Tetragonal Sc4ZrTiIn6 from first principles

Sc4ZrTiIn6 was modelled from Sc2HfIn3 (P4/mmm) by replacing 50% of the Hf by Ti in an ordered pattern, then replacing Hf by Zr.

Our DFT code relaxed the cell in r2SCAN, with our DFT code's soft PAW datasets, plane waves to 500 eV, Gaussian smearing of 0.1 eV. A copy was also relaxed with the hybrid HSE06 (our DFT code) and PBEsol (our DFT code).

Computing times, on virtual CPUs of a shared AMD EPYC server
Method | k-points | One run
r2SCAN (our DFT code) | 7×7×7 | 2.1 min on 2 CPUs
PBEsol (our DFT code) | 7×7×7 | 2.1 min on 1 CPU
HSE06 (our DFT code) | 7×7×7 | 98 s on 16 CPUs
HISS (our DFT code) | 7×7×7 | 1.8 min on 16 CPUs
PBEsol+DMFT (w2dynamics) | 8×8×8 | not given
One run is the wall time to compute the 12-atom cell from scratch, at fixed geometry with those k-points, plus any analysis of its bands, orbitals and charges, which differs between methods. DMFT's k-points and times are for primitive cells, which can have fewer atoms, and one run covers its bands and all the iterations of its loop.

r2SCAN tends to overstate a metal's moments. HSE06 tends to make a metal's bands too wide and its moments too large, so a GGA is often nearer to measurement. The density of states is a broadened average over interpolated bands, and can be 20% or more from the value at the Fermi level itself. The spins were started parallel, and another order may lie lower.

Property | r2SCAN | HSE06 | PBEsol
Formation energy (eV/atom) | −0.493 | −0.475 | −0.429
Spin moment per atom (μB) | 0.28 | 0.27 | 0.12
Volume per atom (Å³) | 21.69 | 21.77 | 20.92
Density of states within 0.4 eV of E_F (states/eV per atom) | 0.58 | 0.42 | 0.77
Highest phonon at Γ (cm⁻¹) | 247 | n/a | 249

It has no band gap in r2SCAN. It has none in HSE06 or HISS either. In VASP, PBEsol converged to another spin state. Dynamical mean-field theory (PBEsol+DMFT in w2dynamics; U = 3.7 eV and J = 0.57 eV on Ti d) describes the paramagnet at 600 K. Such results depend on U and J. The paramagnet is a Fermi liquid. It has a mass enhancement of 1.1 and no large unscreened d moment.

At 0 K, r2SCAN finds no imaginary vibration at the zone centre.

The crystal is tetragonal (I4/mmm). Its primitive cell in fractional coordinates:
a, b, c = 4.442, 4.442, 13.557 Å; α, β, γ = 99.43°, 99.43°, 90°
Sc 0.1663 0.1663 0.3326
Sc 0.6651 0.6651 0.3301
Sc 0.3349 0.3349 0.6699
Sc 0.8337 0.8337 0.6674
In 0.25 0.75 0.5
In 0.75 0.25 0.5
In 0.0815 0.5815 0.1631
In 0.5815 0.0815 0.1631
In 0.4185 0.9185 0.8369
In 0.9185 0.4185 0.8369
Ti 0 0 0
Zr 0.5 0.5 0